Relaxed structures: LaZn3Al

A uniaxial stress strained LaZn3Al along [110]. Positive strain is tensile. The atoms and the rest of the lattice relaxed, so that the only stress is the imposed one.

LaZn3Al (I4mm), relaxed in PBEsol (GPAW):
{"group": "I4mm", "cell": {"a": 4.305, "c": 10.352}, "sites": [["Al", "2a", 0, 0, 0.383], ["La", "2a", 0, 0, 0.0009], ["Zn", "2a", 0, 0, 0.6232], ["Zn", "4b", 0, 0.5, 0.2495]]}

LaZn3Al (I4mm), relaxed in LDA (VASP):
{"group": "I4mm", "cell": {"a": 4.268, "c": 10.213}, "sites": [["Al", "2a", 0, 0, 0.3826], ["La", "2a", 0, 0, 0.0011], ["Zn", "2a", 0, 0, 0.6237], ["Zn", "4b", 0, 0.5, 0.2494]]}

LaZn3Al (I4mm), relaxed in WC (SIESTA):
{"group": "I4mm", "cell": {"a": 4.28, "c": 10.383}, "sites": [["Al", "2a", 0, 0, 0.3829], ["La", "2a", 0, 0, 0.0027], ["Zn", "2a", 0, 0, 0.6226], ["Zn", "4b", 0, 0.5, 0.249]]}

LaZn3Al (I4mm), -1.6% uniaxial strain along [110], relaxed in r2SCAN (VASP):
{"group": "Fmm2", "cell": {"a": 6.043, "b": 6.163, "c": 10.511}, "sites": [["Al", "4a", 0, 0, 0.6179], ["La", "4a", 0, 0, 0.9985], ["Zn", "4a", 0, 0, 0.3781], ["Zn", "8b", 0.25, 0.25, 0.2496]]}

LaZn3Al (I4mm), -1.6% uniaxial strain along [110], relaxed in PBEsol (GPAW):
{"group": "Fmm2", "cell": {"a": 5.99, "b": 6.104, "c": 10.421}, "sites": [["Al", "4a", 0, 0, 0.6167], ["La", "4a", 0, 0, 0.9988], ["Zn", "4a", 0, 0, 0.3776], ["Zn", "8b", 0.25, 0.25, 0.2504]]}

LaZn3Al (I4mm), -1.6% uniaxial strain along [110], relaxed in WC (SIESTA):
{"group": "Fmm2", "cell": {"a": 5.957, "b": 6.069, "c": 10.457}, "sites": [["Al", "4a", 0, 0, 0.6167], ["La", "4a", 0, 0, 0.9969], ["Zn", "4a", 0, 0, 0.3782], ["Zn", "8b", 0.25, 0.25, 0.251]]}

LaZn3Al (I4mm), -0.8% uniaxial strain along [110], relaxed in r2SCAN (VASP):
{"group": "Fmm2", "cell": {"a": 6.092, "b": 6.153, "c": 10.482}, "sites": [["Al", "4a", 0, 0, 0.618], ["La", "4a", 0, 0, 0.9986], ["Zn", "4a", 0, 0, 0.3779], ["Zn", "8b", 0.25, 0.25, 0.2497]]}

LaZn3Al (I4mm), -0.8% uniaxial strain along [110], relaxed in PBEsol (GPAW):
{"group": "Fmm2", "cell": {"a": 6.038, "b": 6.096, "c": 10.387}, "sites": [["Al", "4a", 0, 0, 0.6168], ["La", "4a", 0, 0, 0.9989], ["Zn", "4a", 0, 0, 0.3772], ["Zn", "8b", 0.25, 0.25, 0.2504]]}

LaZn3Al (I4mm), -0.8% uniaxial strain along [110], relaxed in WC (SIESTA):
{"group": "Fmm2", "cell": {"a": 6.006, "b": 6.061, "c": 10.416}, "sites": [["Al", "4a", 0, 0, 0.6169], ["La", "4a", 0, 0, 0.9969], ["Zn", "4a", 0, 0, 0.3778], ["Zn", "8b", 0.25, 0.25, 0.2511]]}

LaZn3Al (I4mm), +0.8% uniaxial strain along [110], relaxed in r2SCAN (VASP):
{"group": "Fmm2", "cell": {"a": 6.129, "b": 6.19, "c": 10.426}, "sites": [["Al", "4a", 0, 0, 0.3816], ["La", "4a", 0, 0, 0.0014], ["Zn", "4a", 0, 0, 0.6226], ["Zn", "8b", 0.25, 0.25, 0.2503]]}

LaZn3Al (I4mm), +0.8% uniaxial strain along [110], relaxed in PBEsol (GPAW):
{"group": "Fmm2", "cell": {"a": 6.077, "b": 6.136, "c": 10.321}, "sites": [["Al", "4a", 0, 0, 0.3828], ["La", "4a", 0, 0, 0.0008], ["Zn", "4a", 0, 0, 0.6236], ["Zn", "8b", 0.25, 0.25, 0.2495]]}

LaZn3Al (I4mm), +0.8% uniaxial strain along [110], relaxed in WC (SIESTA):
{"group": "Fmm2", "cell": {"a": 6.045, "b": 6.103, "c": 10.344}, "sites": [["Al", "4a", 0, 0, 0.3827], ["La", "4a", 0, 0, 0.0027], ["Zn", "4a", 0, 0, 0.6231], ["Zn", "8b", 0.25, 0.25, 0.2489]]}

LaZn3Al (I4mm), +1.6% uniaxial strain along [110], relaxed in r2SCAN (VASP):
{"group": "Fmm2", "cell": {"a": 6.12, "b": 6.24, "c": 10.393}, "sites": [["Al", "4a", 0, 0, 0.3814], ["La", "4a", 0, 0, 0.0014], ["Zn", "4a", 0, 0, 0.623], ["Zn", "8b", 0.25, 0.25, 0.2502]]}

LaZn3Al (I4mm), +1.6% uniaxial strain along [110], relaxed in PBEsol (GPAW):
{"group": "Fmm2", "cell": {"a": 6.07, "b": 6.185, "c": 10.284}, "sites": [["Al", "4a", 0, 0, 0.3825], ["La", "4a", 0, 0, 0.0008], ["Zn", "4a", 0, 0, 0.624], ["Zn", "8b", 0.25, 0.25, 0.2494]]}

LaZn3Al (I4mm), +1.6% uniaxial strain along [110], relaxed in LDA (VASP):
{"group": "Fmm2", "cell": {"a": 6.021, "b": 6.134, "c": 10.138}, "sites": [["Al", "4a", 0, 0, 0.3822], ["La", "4a", 0, 0, 0.0008], ["Zn", "4a", 0, 0, 0.6246], ["Zn", "8b", 0.25, 0.25, 0.2493]]}

LaZn3Al (I4mm), +1.6% uniaxial strain along [110], relaxed in WC (SIESTA):
{"group": "Fmm2", "cell": {"a": 6.035, "b": 6.151, "c": 10.307}, "sites": [["Al", "4a", 0, 0, 0.3824], ["La", "4a", 0, 0, 0.0026], ["Zn", "4a", 0, 0, 0.6235], ["Zn", "8b", 0.25, 0.25, 0.2488]]}

LaZn3Al (I4mm), +1.6% uniaxial strain along [110], other dimensions held, relaxed in r2SCAN (VASP):
{"group": "Fmm2", "cell": {"a": 6.141, "b": 6.24, "c": 10.453}, "sites": [["Al", "4a", 0, 0, 0.3815], ["La", "4a", 0, 0, 0.0014], ["Zn", "4a", 0, 0, 0.6228], ["Zn", "8b", 0.25, 0.25, 0.2503]]}

LaZn3Al (I4mm), +1.6% uniaxial strain along [110], other dimensions held, relaxed in PBEsol (GPAW):
{"group": "Fmm2", "cell": {"a": 6.087, "b": 6.185, "c": 10.354}, "sites": [["Al", "4a", 0, 0, 0.3827], ["La", "4a", 0, 0, 0.0009], ["Zn", "4a", 0, 0, 0.6237], ["Zn", "8b", 0.25, 0.25, 0.2495]]}

LaZn3Al (I4mm), +1.6% uniaxial strain along [110], other dimensions held, relaxed in WC (SIESTA):
{"group": "Fmm2", "cell": {"a": 6.054, "b": 6.151, "c": 10.379}, "sites": [["Al", "4a", 0, 0, 0.3826], ["La", "4a", 0, 0, 0.0029], ["Zn", "4a", 0, 0, 0.6234], ["Zn", "8b", 0.25, 0.25, 0.2487]]}
